Computed properties of V3SnGe5 (C2)

This crystal was built from VGe2 (P6222) by replacing 16.7% of the Ge by Sn in an ordered pattern.

How was it computed?
We optimised the atoms and lattice with plane-wave r2SCAN, keeping the symmetry. For comparison we relaxed it with PBEsol and the machine-learned potential PET-OMat-S.

Computing times, on virtual CPUs of a shared AMD EPYC server
Method | k-points | One run
r2SCAN | 7×7×5 | 1.7 min on 1 CPU
PBEsol | 7×7×5 | 70 s on 1 CPU
PET-OMat-S | n/a | under 1 s on 1 CPU
PBEsol+DMFT (w2dynamics) | 8×8×6 | not given
One run is the wall time to compute the 9-atom cell from scratch, at fixed geometry with those k-points, plus any analysis of its bands, orbitals and charges, which differs between methods. DMFT's k-points and times are for primitive cells, which can have fewer atoms, and one run covers its bands and all the iterations of its loop.

The density of states is a broadened average over interpolated bands, and can be 20% or more from the value at the Fermi level itself.

Where are the atoms?
{"space_group": "C2 (No. 5)", "abc_angstrom": [4.877, 8.443, 6.685], "angles": [90, 90.13, 90], "sites": [["V", "2a", 0, 0.4976, 0], ["V", "4c", 0.2392, 0.2466, 0.3457], ["Sn", "2a", 0, 0.8323, 0], ["Ge", "4c", 0.2451, 0.4217, 0.6582], ["Ge", "4c", 0.2495, 0.0828, 0.6701], ["Ge", "2a", 0, 0.1678, 0]]}

What does the calculation predict?
Property | r2SCAN | PBEsol | PET-OMat-S
Formation energy (eV/atom) | −0.035 | −0.174 | −0.074
Volume per atom (Å³) | 15.29 | 15.06 | 15.73
Bulk modulus (GPa) | 137 | 140 | 131
Density of states within 0.4 eV of E_F (states/eV per atom) | 0.52 | 0.55 | n/a
Shear modulus (GPa) | 95 | 96 | 77
Debye temperature from elasticity (K) | 468 | 469 | 425

It has no band gap in r2SCAN, and the states at the Fermi level are mainly V d. Dynamical mean-field theory (PBEsol+DMFT in w2dynamics; U = 4.9 eV and J = 0.64 eV on V d) describes the paramagnet at 600 K. Such results depend on U and J. The paramagnet is a Fermi liquid. It has a mass enhancement of 1.3 and no large unscreened d moment.

What is known of its stability?
At 0 K, PBEsol finds no imaginary vibration at the zone centre. Its r2SCAN energy of mixing from VGe2 and VSn2 in the P6222 structure is +45 meV/atom.